Relaxed structures: TiCoNiAl

Films of TiCoNiAl with (110) faces were cut to different thicknesses. Each has the bulk's composition, and bare surfaces. The in-plane lattice was held at the bulk's, and all atoms relaxed.

TiCoNiAl (P4mm), relaxed in PBEsol (VASP):
{"group": "P4mm", "cell": {"a": 2.919, "c": 5.757}, "sites": [["Al", "1a", 0, 0, 0.7486], ["Co", "1b", 0.5, 0.5, 0.0066], ["Ni", "1b", 0.5, 0.5, 0.5023], ["Ti", "1a", 0, 0, 0.2426]]}

The (110) surface of TiCoNiAl (P4mm), 4.1 Å film, relaxed in PBEsol (VASP):
8
Lattice="5.7559 0 0 0 4.1286 0 0 0 15.0634" pbc="T T F"
Al 1.427 2.064 6.328
Ti 4.394 2.064 6.44
Ni 2.831 0 6.724
Co 5.737 0 6.714
Ni 2.831 2.064 8.339
Co 5.737 2.064 8.349
Ti 4.394 0 8.624
Al 1.427 0 8.736

The (110) surface of TiCoNiAl (P4mm), 6.2 Å film, relaxed in PBEsol (VASP):
12
Lattice="5.7559 0 0 0 4.1286 0 0 0 17.1268" pbc="T T F"
Ti 4.388 2.064 6.409
Al 1.429 2.064 6.456
Ni 2.845 0 6.652
Co 5.743 0 6.675
Al 1.426 0 8.563
Ti 4.368 0 8.563
Ni 2.902 2.064 8.563
Co 5.663 2.064 8.563
Ni 2.845 0 10.474
Co 5.743 0 10.452
Al 1.429 2.064 10.671
Ti 4.388 2.064 10.718

The (110) surface of TiCoNiAl (P4mm), 8.3 Å film, relaxed in PBEsol (VASP):
16
Lattice="5.7559 0 0 0 4.1286 0 0 0 19.1902" pbc="T T F"
Al 1.421 2.064 6.415
Ti 4.384 2.064 6.392
Ni 2.818 0 6.662
Co 5.755 0 6.711
Ni 2.894 2.064 8.441
Ti 4.364 0 8.538
Co 5.697 2.064 8.536
Al 1.448 0 8.649
Al 1.448 2.064 10.541
Ni 2.894 0 10.749
Co 5.697 0 10.654
Ti 4.364 2.064 10.652
Ni 2.818 2.064 12.528
Co 5.755 2.064 12.48
Al 1.421 0 12.775
Ti 4.384 0 12.799
